Relaxed structures: LiBaSb

In LiBaSb, every Ba atom was replaced by Be, Ca or Sr. Each began in the structure of LiBaSb, and the atoms and the lattice relaxed within its symmetry.

LiBeSb (P4/nmm), relaxed in r2SCAN (VASP):
{"group": "P4/nmm", "origin": 2, "cell": {"a": 3.889, "c": 6.73}, "sites": [["Be", "2c", 0.25, 0.25, 0.6575], ["Li", "2a", 0.25, 0.75, 0], ["Sb", "2c", 0.25, 0.25, 0.2915]]}

LiBeSb (P4/nmm), relaxed in PBEsol (Quantum ESPRESSO):
{"group": "P4/nmm", "origin": 2, "cell": {"a": 3.841, "c": 6.664}, "sites": [["Be", "2c", 0.25, 0.25, 0.6648], ["Li", "2a", 0.25, 0.75, 0], ["Sb", "2c", 0.25, 0.25, 0.2952]]}

LiCaSb (P4/nmm), relaxed in r2SCAN (VASP):
{"group": "P4/nmm", "origin": 2, "cell": {"a": 4.531, "c": 7.348}, "sites": [["Ca", "2c", 0.25, 0.25, 0.671], ["Li", "2a", 0.25, 0.75, 0], ["Sb", "2c", 0.25, 0.25, 0.2347]]}

LiCaSb (P4/nmm), relaxed in PBEsol (Quantum ESPRESSO):
{"group": "P4/nmm", "origin": 2, "cell": {"a": 4.477, "c": 7.26}, "sites": [["Ca", "2c", 0.25, 0.25, 0.6714], ["Li", "2a", 0.25, 0.75, 0], ["Sb", "2c", 0.25, 0.25, 0.2354]]}

LiSrSb (P4/nmm), held on the lattice of LiBaSb, relaxed in r2SCAN (VASP):
{"group": "P4/nmm", "origin": 2, "cell": {"a": 4.968, "c": 7.593}, "sites": [["Li", "2a", 0.25, 0.75, 0], ["Sb", "2c", 0.25, 0.25, 0.222], ["Sr", "2c", 0.25, 0.25, 0.6806]]}

LiSrSb (P4/nmm), held on the lattice of LiBaSb, relaxed in PBEsol (Quantum ESPRESSO):
{"group": "P4/nmm", "origin": 2, "cell": {"a": 4.891, "c": 7.5}, "sites": [["Li", "2a", 0.25, 0.75, 0], ["Sb", "2c", 0.25, 0.25, 0.2222], ["Sr", "2c", 0.25, 0.25, 0.6806]]}
